Orthorhombic Ru3Rh4Co from first principles

The starting structure is that of Rh (Fm-3m), with 3/8 of the Rh replaced by Ru and 1/8 of the Rh replaced by Co in one ordered arrangement.

We optimised the atoms and lattice with plane-wave r2SCAN in VASP, keeping the symmetry. We then ran MS-PBEl (VASP) on the result. For comparison we relaxed it with PBEsol (GPAW) and the machine-learned potential SevenNet-l3i5.

Computing times, on virtual CPUs of a shared Intel Xeon server
Method | k-points | One run
r2SCAN (VASP) | 10×7×7 | not given
r2SCAN (GPAW) | 10×7×7 | 19 min on 8 CPUs
PBEsol (GPAW) | 10×7×7 | 7.4 min on 8 CPUs
MS-PBEl (VASP) | 10×7×7 | not given
SevenNet-l3i5 | n/a | under 1 s on 1 CPU
PBEsol+DMFT (w2dynamics) | 10×6×6 | not given
One run is the wall time to compute the 8-atom cell from scratch, at fixed geometry with those k-points, plus any analysis of its bands, orbitals and charges, which differs between methods. DMFT's k-points and times are for primitive cells, which can have fewer atoms, and one run covers its bands and all the iterations of its loop.

r2SCAN tends to overstate a metal's moments. MS-PBEl is a meta-GGA “made simple”, meant for molecules on metals. The density of states is a broadened average over interpolated bands, and can be 20% or more from the value at the Fermi level itself. The spins were started parallel, and another order may lie lower.

The crystal is orthorhombic (Amm2). Its primitive cell in POSCAR format:
Ru3Rh4Co
1.0
3.7734 0 0
0 3.7687 3.7748
0 -3.7687 3.7748
Co Ru Rh
1 3 4
Direct
0.5 0.251 0.251
0 0.4938 0.0029
0 0.0029 0.4938
0 0.0034 0.0034
0.5 0.7536 0.7536
0 0.4949 0.4949
0.5 0.2483 0.7521
0.5 0.7521 0.2483

Formation energy (eV/atom): r2SCAN gives 0.094, PBEsol gives 0.078, SevenNet-l3i5 gives 0.096
Spin moment per atom (μB): r2SCAN gives 0.36, PBEsol gives 0.00, MS-PBEl gives 0.25
Volume per atom (Å³): r2SCAN gives 13.42, PBEsol gives 13.11, SevenNet-l3i5 gives 13.74
Bulk modulus (GPa): SevenNet-l3i5 gives 258
Density of states at E_F (states/eV per atom): r2SCAN gives 1.16, PBEsol gives 1.25, MS-PBEl gives 1.20

It has no band gap in r2SCAN, and the states at the Fermi level are mainly Ru d and Rh d. Dynamical mean-field theory (PBEsol+DMFT in w2dynamics; U = 7.3 eV and J = 0.88 eV on Co d; U = 4.5 eV and J = 0.67 eV on Rh d; U = 4.7 eV and J = 0.62 eV on Ru d) describes the paramagnet at 600 K. Such results depend on U and J. The paramagnet is a Fermi liquid. It has a mass enhancement of 1.4 and no large unscreened d moment.

At 0 K, SevenNet-l3i5 finds no imaginary vibration in a supercell of 64 atoms. In r2SCAN it is unstable against its elements.